Computed properties of HfAu4Cd (C2/m)

This crystal was built from HfAu4Zn (C2/m) by replacing Zn by Cd.

We optimised the atoms and lattice with plane-wave PBEsol in our DFT code, keeping the symmetry. For comparison we relaxed it with the hybrid HSE06 (our DFT code), the machine-learned potential MACE-MPA-0 and r2SCAN (our DFT code).

Computing times, on virtual CPUs of a shared AMD EPYC server
Method | k-points | One run
PBEsol (our DFT code) | 12×12×6 | 1.7 min on 1 CPU
r2SCAN (our DFT code) | 12×12×6 | 2.1 min on 1 CPU
HISS (our DFT code) | 10×10×5 | 69 s on 8 CPUs
HSE06 (our DFT code) | 10×10×5 | 68 s on 8 CPUs
MACE-MPA-0 | n/a | under 1 s on 1 CPU
One run is the wall time to compute the 6-atom cell from scratch, at fixed geometry with those k-points, plus any analysis of its bands, orbitals and charges, which differs between methods.

HSE06 tends to make a metal's bands too wide and its moments too large, so a GGA is often nearer to measurement. The density of states is a broadened average over interpolated bands, and can be 20% or more from the value at the Fermi level itself.

The crystal is monoclinic, C2/m (No. 12), with a = 9.322 Å, b = 3.546 Å, c = 7.020 Å, β = 111.2°. Its sites are Cd 2c (0, 0, 1/2); Hf 2a (0, 0, 0); Au 4i (0.334, 0, 0.160), 4i (0.664, 0, 0.325).

Property | PBEsol | HSE06 | MACE-MPA-0 | r2SCAN
Formation energy (eV/atom) | −0.398 | −0.392 | −0.373 | −0.409
Volume per atom (Å³) | 18.04 | 18.59 | 19.00 | 18.54
Bulk modulus (GPa) | 145 | n/a | 117 | 133
Density of states at E_F (states/eV per atom) | 0.32 | 0.27 | n/a | 0.31
Shear modulus (GPa) | 40 | n/a | 33 | 38
Debye temperature from elasticity (K) | 198 | n/a | 182 | 194
Highest phonon at Γ (cm⁻¹) | 158 | n/a | 149 | 154

It has no band gap in PBEsol. It has none in HISS or HSE06 either. GAM in the program VASP disagrees on the formation energy, giving −0.188 eV/atom.

At 0 K, PBEsol finds no imaginary vibration at the zone centre.